Relaxed structures: InGa4Al2Sb7

In InGa4Al2Sb7, one Al atom in 4 (site 2 of 2) was replaced by Mg, Zn or Ge. All runs used one cell of 28 atoms, in which the atoms and the lattice relaxed.

Mg substituting for Al (site 2 of 2) in InGa4Al2Sb7 (P1), 1 in 4, relaxed in PBE:
28
Lattice="7.3829 2.2032 0.0015 -0.0092 8.843 0.0024 -1.3456 4.4265 13.3434" pbc="T T T"
Al -0.001 8.813 0.012
Sb 6.837 4.423 1.417
Sb 6.845 8.821 1.488
In 4.019 4.426 1.816
In 4.022 8.837 1.877
Sb 3.28 2.233 3.465
Sb 3.287 6.604 3.487
Ga 0.625 2.219 3.851
Ga 0.639 6.626 3.9
Sb -0.047 4.413 5.293
Sb -0.063 8.85 5.264
Ga 4.664 6.639 5.787
Ga 4.664 11.045 5.754
Sb 3.995 8.856 7.14
Sb 4.042 4.402 7.201
Ga 1.368 4.42 7.609
Ga 1.354 8.844 7.567
Sb 0.749 6.636 8.983
Sb 0.651 11.047 9.01
Mg 5.388 8.844 9.558
Al 5.359 13.261 9.588
Sb 4.708 6.578 11.043
Sb 4.66 11.102 11.028
Ga 2.054 6.608 11.315
Ga 2.007 11.089 11.345
Sb 1.293 8.838 12.678
Sb 1.27 13.277 12.743
Al -1.331 8.876 13.315

Zn substituting for Al (site 2 of 2) in InGa4Al2Sb7 (P1), 1 in 4, relaxed in PBE:
28
Lattice="7.3519 2.1993 0.0043 -0.004 8.8104 0.0077 -1.3346 4.4172 13.278" pbc="T T T"
Sb 6.826 4.405 1.407
Sb 6.825 8.802 1.435
In 4.018 4.41 1.842
In 4.017 8.811 1.865
Sb 3.282 6.6 3.494
Sb 3.275 11.021 3.492
Ga 0.628 2.209 3.837
Ga 0.633 6.612 3.857
Sb -0.048 4.405 5.262
Sb -0.057 8.815 5.257
Ga 4.654 6.636 5.793
Ga 4.648 10.995 5.789
Sb 4.003 4.404 7.183
Sb 4.011 8.815 7.225
Ga 1.333 4.433 7.589
Ga 1.346 8.798 7.566
Sb 0.62 6.619 8.978
Sb 0.651 11.011 8.971
Zn 5.356 8.82 9.512
Al 5.342 13.223 9.546
Sb 4.705 6.643 10.902
Sb 4.69 10.99 10.902
Ga 2.05 6.608 11.242
Ga 2.04 11.035 11.28
Sb 1.313 8.812 12.634
Sb 1.304 13.232 12.66
Al -1.317 4.407 13.229
Al -1.314 8.835 13.221

Ge substituting for Al (site 2 of 2) in InGa4Al2Sb7 (P1), 1 in 4, relaxed in PBE:
28
Lattice="7.382 2.2453 -0.0066 0.0183 8.9207 -0.0305 -1.3304 4.412 13.2598" pbc="T T T"
Sb 6.862 4.476 1.378
Sb 6.864 8.93 1.365
In 4.055 4.457 1.897
In 4.054 8.915 1.865
Sb 3.336 11.146 3.447
Sb 3.316 6.697 3.462
Ga 0.657 2.217 3.822
Ga 0.656 6.674 3.811
Sb -0.033 4.447 5.196
Sb -0.017 8.913 5.179
Ga 4.727 11.153 5.746
Ga 4.711 6.663 5.755
Sb 4.003 4.455 7.148
Sb 4.023 8.911 7.112
Ga 1.318 4.419 7.53
Ga 1.329 8.91 7.523
Sb 0.686 6.67 8.918
Sb 0.681 11.13 8.922
Al 5.406 13.355 9.425
Ge 5.376 8.889 9.493
Sb 4.691 6.611 10.9
Sb 4.713 11.178 10.877
Ga 2.004 6.649 11.282
Ga 2.03 11.106 11.254
Sb 1.358 8.887 12.64
Sb 1.351 13.336 12.615
Al -1.269 8.866 13.214
Al -1.272 13.324 13.206
